Relaxed structures: MoSiC2

In MoSiC2, every Mo atom was replaced by Ti or W. Each began in the structure of MoSiC2, and the atoms and the lattice relaxed within its symmetry.

TiSiC2 (P63mc), held on the lattice of MoSiC2, relaxed in PBE (GPAW):
{"group": "P6_3mc", "cell": {"a": 3.114, "c": 11.199}, "sites": [["C", "2a", 0, 0, 0.0096], ["C", "2b", "1/3", "2/3", 0.7377], ["Si", "2b", "1/3", "2/3", 0.5636], ["Ti", "2a", 0, 0, 0.3131]]}
